Relaxed structures: SnSe2

In a sheet of SnSe2, a fraction x of the Sn atoms was replaced by Hf. Every composition used one cell of 12 atoms with 4 of these sites, and the atoms and the in-plane lattice relaxed.

A sheet of Hf3SnSe8, relaxed in PBEsol (VASP):
12
Lattice="7.4884 0 0 -3.7442 6.4851 0 0 0 16.2166" pbc="T T F"
Se 1.872 1.032 6.526
Se 5.616 1.081 6.55
Se -0.042 4.348 6.526
Se 3.786 4.348 6.526
Hf 0 0 8.108
Hf 3.744 0 8.108
Hf -1.872 3.243 8.108
Sn 1.872 3.243 8.108
Se -0.042 2.137 9.691
Se 3.786 2.137 9.691
Se -1.872 5.404 9.667
Se 1.872 5.453 9.691
